Relaxed structures: AgInSTe

One point defect at a time was put into AgInSTe: Ag-on-S antisite; In vacancy; Ag-on-Te antisite. The perfect cell has 28 atoms. Its lattice was held, and the atoms relaxed.

A neutral Ag-on-S antisite in AgInSTe (R3m), 28-atom cell, relaxed in PBEsol (VASP):
{"group": "R3", "cell": {"a": 10.479, "c": 19.926}, "sites": [["Ag", "3a", 0, 0, 0.1843], ["Ag", "3a", 0, 0, 0.9163], ["Ag", "9b", 0.0497, 0.7963, 0.8511], ["Ag", "9b", 0.1462, 0.4318, 0.1868], ["In", "3a", 0, 0, 0.6737], ["In", "9b", 0.0456, 0.8092, 0.3361], ["In", "9b", 0.1433, 0.4261, 0.6659], ["S", "9b", 0.038, 0.809, 0.5962], ["S", "9b", 0.146, 0.4342, 0.9285], ["Te", "3a", 0, 0, 0.4304], ["Te", "9b", 0.0522, 0.8132, 0.0969], ["Te", "9b", 0.1406, 0.4273, 0.4368]]}

A neutral In vacancy in AgInSTe (R3m), 28-atom cell, relaxed in PBEsol (VASP):
{"group": "R3", "cell": {"a": 10.479, "c": 19.926}, "sites": [["Ag", "3a", 0, 0, 0.7604], ["Ag", "9b", 0.0536, 0.8116, 0.4235], ["Ag", "9b", 0.1215, 0.4313, 0.7524], ["In", "9b", 0.0435, 0.8023, 0.9071], ["In", "9b", 0.1454, 0.4241, 0.2389], ["S", "3a", 0, 0, 0.5063], ["S", "9b", 0.055, 0.7849, 0.162], ["S", "9b", 0.1374, 0.4359, 0.5057], ["Te", "3a", 0, 0, 0.0053], ["Te", "9b", 0.0604, 0.8195, 0.6731], ["Te", "9b", 0.1529, 0.4556, 0.9999]]}

A neutral Ag-on-Te antisite in AgInSTe (R3m), 28-atom cell, relaxed in PBEsol (VASP):
{"group": "R3", "cell": {"a": 10.479, "c": 19.926}, "sites": [["Ag", "3a", 0, 0, 0.7534], ["Ag", "3a", 0, 0, 0.9974], ["Ag", "9b", 0.052, 0.8127, 0.4222], ["Ag", "9b", 0.1562, 0.4445, 0.7582], ["In", "3a", 0, 0, 0.2451], ["In", "9b", 0.0451, 0.8182, 0.9054], ["In", "9b", 0.1429, 0.4275, 0.2408], ["S", "3a", 0, 0, 0.5022], ["S", "9b", 0.0435, 0.8113, 0.1688], ["S", "9b", 0.1421, 0.4255, 0.4965], ["Te", "9b", 0.0562, 0.809, 0.6692], ["Te", "9b", 0.1417, 0.4175, 0.0061]]}
